Computed properties of Zn2YIn3Ge2N8 (C2)

Zn2YIn3Ge2N8 was derived from ZnGa2GeN4 (I-42m) by replacing Ga by Y, then replacing 75% of the Y by In in an ordered pattern.

How was it computed?
Structure relaxed by r2SCAN in the program VASP. Also run on that structure: the hybrid HSE06 (VASP). Relaxed separately: PBEsol (VASP).

Computing times, on virtual CPUs of a shared Intel Xeon server
Method | k-points | One run
r2SCAN (VASP) | 4×4×3 | 3.7 min on 8 CPUs
PBEsol (VASP) | 4×4×3 | 5.3 min on 1 CPU
TPSSh (VASP) | 2×2×2 | 2.9 min on 12 CPUs
HSE06 (VASP) | 2×2×2 | 3.4 min on 12 CPUs
One run is the wall time to compute the 16-atom cell from scratch, at fixed geometry with those k-points, plus any analysis of its bands, orbitals and charges, which differs between methods.

Optical values are for the mean permittivity over polarisations, from direct transitions, broadened by 0.1 eV or more, and lack excitons, local fields and phonons. They have a k-mesh of their own (6×6×4), which can leave them a few per cent off. The onset of absorption is not the band gap. In tests on known crystals, it was typically 23% too low in PBEsol and 8% too low in r2SCAN. For HSE06 they come from the transitions of r2SCAN, all moved by the difference between the direct gaps, which can jump by a few tenths of an eV where that gap changes its k-point or its bands. In tests on transparent crystals, the index at 589 nm was typically 11% too high in PBEsol and 6% too high in r2SCAN, and 3 or 4% off with the hybrid HSE06.

Where are the atoms?
Monoclinic, C2 (No. 5), with a = 6.799 Å, b = 9.498 Å, c = 6.805 Å, β = 90.1°
N 4c (0.017, 0.142, 0.758), 4c (0.021, 0.640, 0.250), 4c (0.249, 0.862, 0.016), 4c (0.244, 0.356, 0.523)
Zn 4c (0.249, 0.250, 0.250)
In 2a (0, 0.001, 0), 2b (0, 0.499, 1/2), 2a (0, 0.501, 0)
Y 2b (0, 0.000, 1/2)
Ge 4c (0.254, 0.750, 0.245)

What does the calculation predict?
Property | Method and value
Band gap (eV) | r2SCAN gives 1.14, HSE06 gives 1.92, PBEsol gives 0.78
Formation energy (eV/atom) | r2SCAN gives −0.382, PBEsol gives −0.316
Volume per atom (Å³) | r2SCAN gives 13.73, PBEsol gives 13.60
Onset of strong absorption (10 per μm), in eV | r2SCAN gives 2.80, PBEsol gives 2.45
Reflectance at 589 nm (%) | r2SCAN gives 20.1, HSE06 gives 20.7, PBEsol gives 22.9
Refractive index at 589 nm | r2SCAN gives 2.58, HSE06 gives 2.67, PBEsol gives 2.80

In r2SCAN the gap is direct in this ordered cell; the valence edge is mainly N p; the conduction edge is mainly N s and In s.

What is known of its stability?
Its r2SCAN energy of mixing from ZnY2GeN4 and ZnIn2GeN4 in the I-42m structure is −4 meV/atom.